Cubic Cu3NiAl4 from first principles

Cu3NiAl4 was built from NiAl (R-3m; itself made from Al by substitution) by relaxing it anew from the CsCl type structure, then replacing 75% of the Ni by Cu in an ordered pattern.

PBE: plane-wave DFT (VASP), gave the structure
MACE-MPA-0: machine-learned potential, relaxed for itself

Computing times, on virtual CPUs of a shared server
Method | k-points | One run
PBE (VASP) | 9×9×9 | 2.4 min on 1 CPU
r2SCAN (VASP) | 9×9×9 | 6.7 min on 2 CPUs
MACE-MPA-0 | n/a | under 1 s on 1 CPU
One run is the wall time to compute the 8-atom cell from scratch, at fixed geometry with those k-points, plus any analysis of its bands, orbitals and charges, which differs between methods.

The density of states is a broadened average over interpolated bands, and can be 20% or more from the value at the Fermi level itself. PBE: This metal's shear constants change too much with the k-mesh or smearing to give. The properties listed below are for a state with no moment on Ni.

The crystal is cubic (Im-3m). Its primitive cell in fractional coordinates:
a, b, c = 5.126, 5.126, 5.126 Å; α, β, γ = 109.47°, 70.53°, 70.53°
Al 0 0.5 0
Al 0 0 0.5
Al 0.5 0.5 0.5
Al 0.5 0 0
Cu 0 0 0
Cu 0.5 0 0.5
Cu 0.5 0.5 0
Ni 0 0.5 0.5

At 0 K, MACE-MPA-0 finds no imaginary vibration in a supercell of 64 atoms. Its PBE energy of mixing from NiAl and CuAl in the Pm-3m structure is −25 meV/atom.

Method | Formation energy (eV/atom) | Volume per atom (Å³) | Bulk modulus (GPa) | Density of states within 0.4 eV of E_F (states/eV per atom)
PBE | −0.301 | 12.96 | 131 | 0.23
MACE-MPA-0 | −0.294 | 12.76 | 138 | n/a

It has no band gap in PBE.